Relaxed structures: TiSiC2

A uniaxial stress strained TiSiC2 along [0001]. Positive strain is tensile. Indices refer to the conventional cell of the ordered crystal (P63mc). The atoms and the rest of the lattice relaxed, so that the only stress is the imposed one.

TiSiC2 (P63mc), -1.6% uniaxial strain along [0001], relaxed in PBEsol (GPAW):
{"group": "P6_3mc", "cell": {"a": 3.241, "c": 10.123}, "sites": [["C", "2a", 0, 0, 0.0119], ["C", "2b", "1/3", "2/3", 0.7461], ["Si", "2b", "1/3", "2/3", 0.5613], ["Ti", "2a", 0, 0, 0.3047]]}

TiSiC2 (P63mc), -0.8% uniaxial strain along [0001], relaxed in PBEsol (GPAW):
{"group": "P6_3mc", "cell": {"a": 3.233, "c": 10.205}, "sites": [["C", "2a", 0, 0, 0.0115], ["C", "2b", "1/3", "2/3", 0.7453], ["Si", "2b", "1/3", "2/3", 0.5615], ["Ti", "2a", 0, 0, 0.3056]]}

TiSiC2 (P63mc), +0.8% uniaxial strain along [0001], relaxed in PBEsol (GPAW):
{"group": "P6_3mc", "cell": {"a": 3.219, "c": 10.37}, "sites": [["C", "2a", 0, 0, 0.0108], ["C", "2b", "1/3", "2/3", 0.7438], ["Si", "2b", "1/3", "2/3", 0.562], ["Ti", "2a", 0, 0, 0.3073]]}

TiSiC2 (P63mc), +1.6% uniaxial strain along [0001], relaxed in PBEsol (GPAW):
{"group": "P6_3mc", "cell": {"a": 3.212, "c": 10.452}, "sites": [["C", "2a", 0, 0, 0.0106], ["C", "2b", "1/3", "2/3", 0.7432], ["Si", "2b", "1/3", "2/3", 0.5623], ["Ti", "2a", 0, 0, 0.308]]}

TiSiC2 (P63mc), +1.6% uniaxial strain along [0001], other dimensions held, relaxed in PBEsol (GPAW):
{"group": "P6_3mc", "cell": {"a": 3.226, "c": 10.452}, "sites": [["C", "2a", 0, 0, 0.0106], ["C", "2b", "1/3", "2/3", 0.7435], ["Si", "2b", "1/3", "2/3", 0.5623], ["Ti", "2a", 0, 0, 0.3076]]}
